Relaxed structures: NaSr2Fe2N3

A uniaxial stress strained NaSr2Fe2N3 along [100]. Positive strain is tensile. The atoms and the rest of the lattice relaxed, so that the only stress is the imposed one.

NaSr2Fe2N3 (C2/c), spin-polarized, relaxed in r2SCAN (VASP):
{"group": "C2/c", "cell": {"a": 6.502, "b": 11.438, "c": 7.034, "beta": 90.48}, "sites": [["Fe", "8f", 0.1238, 0.2945, 0.6044], ["N", "4e", 0, 0.4107, 0.75], ["N", "8f", 0.1594, 0.135, 0.5433], ["Na", "4e", 0, 0.1899, 0.25], ["Sr", "8f", 0.249, 0.0631, 0.8981]]}

NaSr2Fe2N3 (C2/c), spin-polarized, relaxed in PBEsol (VASP):
{"group": "C2/c", "cell": {"a": 6.4, "b": 11.215, "c": 6.942, "beta": 90.88}, "sites": [["Fe", "8f", 0.1266, 0.2943, 0.896], ["N", "4e", 0, 0.4102, 0.75], ["N", "8f", 0.1639, 0.1348, 0.9534], ["Na", "4e", 0, 0.1889, 0.25], ["Sr", "8f", 0.2476, 0.4345, 0.4008]]}

NaSr2Fe2N3 (C2/c), -1.5% uniaxial strain along [100], spin-polarized, relaxed in r2SCAN (VASP):
{"group": "Cc", "cell": {"a": 6.406, "b": 11.46, "c": 7.088, "beta": 90.52}, "sites": [["Fe", "4a", 0.1224, 0.2941, 0.6039], ["Fe", "4a", 0.3776, 0.2059, 0.3961], ["N", "4a", 0, 0.4101, 0.75], ["N", "4a", 0.1598, 0.1349, 0.5439], ["N", "4a", 0.3402, 0.3651, 0.4561], ["Na", "4a", 0.4999, 0.3104, 0.75], ["Sr", "4a", 0.249, 0.0631, 0.8976], ["Sr", "4a", 0.251, 0.4369, 0.1024]]}

NaSr2Fe2N3 (C2/c), -1.5% uniaxial strain along [100], spin-polarized, relaxed in PBEsol (VASP):
{"group": "C2/c", "cell": {"a": 6.304, "b": 11.228, "c": 7.004, "beta": 90.84}, "sites": [["Fe", "8f", 0.1253, 0.2938, 0.8965], ["N", "4e", 0, 0.4097, 0.75], ["N", "8f", 0.1647, 0.1345, 0.9527], ["Na", "4e", 0, 0.1872, 0.25], ["Sr", "8f", 0.2474, 0.4344, 0.4001]]}

NaSr2Fe2N3 (C2/c), -3% uniaxial strain along [100], spin-polarized, relaxed in r2SCAN (VASP):
{"group": "Cc", "cell": {"a": 6.308, "b": 11.472, "c": 7.153, "beta": 90.49}, "sites": [["Fe", "4a", 0.121, 0.2934, 0.6033], ["Fe", "4a", 0.379, 0.2066, 0.3967], ["N", "4a", 0.0001, 0.4093, 0.7501], ["N", "4a", 0.161, 0.1344, 0.5448], ["N", "4a", 0.339, 0.3655, 0.4552], ["Na", "4a", 0.5, 0.3139, 0.75], ["Sr", "4a", 0.2499, 0.0634, 0.8967], ["Sr", "4a", 0.2501, 0.4367, 0.1032]]}

NaSr2Fe2N3 (C2/c), -3% uniaxial strain along [100], spin-polarized, relaxed in PBEsol (VASP):
{"group": "C2/c", "cell": {"a": 6.208, "b": 11.242, "c": 7.07, "beta": 90.8}, "sites": [["Fe", "8f", 0.124, 0.2932, 0.897], ["N", "4e", 0, 0.409, 0.75], ["N", "8f", 0.1659, 0.1342, 0.9519], ["Na", "4e", 0, 0.1851, 0.25], ["Sr", "8f", 0.2469, 0.4342, 0.3994]]}

NaSr2Fe2N3 (C2/c), -4.5% uniaxial strain along [100], spin-polarized, relaxed in r2SCAN (VASP):
{"group": "Cc", "cell": {"a": 6.211, "b": 11.497, "c": 7.213, "beta": 90.53}, "sites": [["Fe", "4a", 0.1195, 0.2928, 0.603], ["Fe", "4a", 0.3805, 0.2072, 0.3969], ["N", "4a", 0.1623, 0.1343, 0.5456], ["N", "4a", 0.3377, 0.3657, 0.4544], ["N", "4a", 0.5, 0.0914, 0.25], ["Na", "4a", 0.4999, 0.315, 0.7501], ["Sr", "4a", 0.2494, 0.4366, 0.1037], ["Sr", "4a", 0.2506, 0.0633, 0.8963]]}

NaSr2Fe2N3 (C2/c), -4.5% uniaxial strain along [100], spin-polarized, relaxed in PBEsol (VASP):
{"group": "Cc", "cell": {"a": 6.112, "b": 11.253, "c": 7.139, "beta": 90.76}, "sites": [["Fe", "4a", 0.1226, 0.2926, 0.8974], ["Fe", "4a", 0.3774, 0.2074, 0.1027], ["N", "4a", 0.0001, 0.4081, 0.75], ["N", "4a", 0.1675, 0.1338, 0.951], ["N", "4a", 0.3325, 0.3662, 0.049], ["Na", "4a", 0.4999, 0.3172, 0.75], ["Sr", "4a", 0.2462, 0.434, 0.3984], ["Sr", "4a", 0.2538, 0.066, 0.6014]]}

NaSr2Fe2N3 (C2/c), -4.5% uniaxial strain along [100], other dimensions held, spin-polarized, relaxed in r2SCAN (VASP):
{"group": "C2/c", "cell": {"a": 6.211, "b": 11.435, "c": 7.035, "beta": 90.52}, "sites": [["Fe", "8f", 0.1201, 0.2933, 0.1039], ["N", "4e", 0, 0.4109, 0.25], ["N", "8f", 0.1614, 0.1342, 0.0466], ["Na", "4e", 0, 0.1859, 0.75], ["Sr", "8f", 0.2492, 0.4358, 0.6009]]}

NaSr2Fe2N3 (C2/c), -4.5% uniaxial strain along [100], other dimensions held, spin-polarized, relaxed in PBEsol (VASP):
{"group": "C2/c", "cell": {"a": 6.112, "b": 11.215, "c": 6.942, "beta": 90.84}, "sites": [["Fe", "8f", 0.123, 0.2933, 0.8967], ["N", "4e", 0, 0.4109, 0.75], ["N", "8f", 0.165, 0.134, 0.95], ["Na", "4e", 0, 0.1848, 0.25], ["Sr", "8f", 0.2462, 0.4333, 0.402]]}
